Crystal record: Sr2Li3Al4Si (P-4m2)

This crystal was derived from Sr2Zn3Al4Si (P-4m2) by replacing Zn by Li.

We optimised the atoms and lattice with plane-wave r2SCAN in our DFT code, keeping the symmetry. For comparison we relaxed it with PBEsol (our DFT code) and the machine-learned potential MACE-MPA-0.

Computing times, on virtual CPUs of a shared AMD EPYC server
Method | k-points | One run
r2SCAN (our DFT code) | 8×8×3 | 39 s on 1 CPU
PBEsol (our DFT code) | 8×8×3 | 26 s on 1 CPU
mBEEF (VASP) | 8×8×3 | not given
r2SCAN+rVV10 (VASP) | 8×8×3 | not given
HSE06 (our DFT code) | 8×8×3 | 60 s on 4 CPUs
MACE-MPA-0 | n/a | under 1 s on 1 CPU
One run is the wall time to compute the 10-atom cell from scratch, at fixed geometry with those k-points, plus any analysis of its bands, orbitals and charges, which differs between methods.

The resistivity is only the part that phonons cause in a perfect, ordered crystal, by the Boltzmann equation with harmonic phonons and no thermal expansion. In tests, half of 74 compounds measured 1.1 to 2 times r2SCAN's value, or 1.2 to 2.1 times PBEsol's, in part from their defects. A quarter measured more, carbides often several times as much, and a few about a third less than was computed. The mean over directions is the inverse of the mean conductivity, and is near a polycrystal's value.

The crystal is tetragonal (P-4m2). Its primitive cell in POSCAR format:
Sr2Li3Al4Si
1.0
4.2525 0 0
0 4.2525 0
0 0 12.0773
Al Si Li Sr
4 1 3 2
Direct
0.5 0.5 0.5
0 0 0.5
0 0.5 0.8737
0.5 0 0.1263
0.5 0.5 0
0 0 0
0 0.5 0.6418
0.5 0 0.3582
0 0.5 0.2481
0.5 0 0.7519

At 0 K, r2SCAN finds no imaginary vibration in a supercell of 180 atoms.

Formation energy (eV/atom): r2SCAN gives −0.150, PBEsol gives −0.142, MACE-MPA-0 gives −0.143
Volume per atom (Å³): r2SCAN gives 21.84, PBEsol gives 21.20, MACE-MPA-0 gives 21.65
Resistivity from phonons at 300 K (mean over directions), in μΩ cm: r2SCAN gives 47.8, PBEsol gives 40.3
Bulk modulus (GPa): PBEsol gives 42, MACE-MPA-0 gives 38

It has no band gap in r2SCAN. It has none in HSE06 either.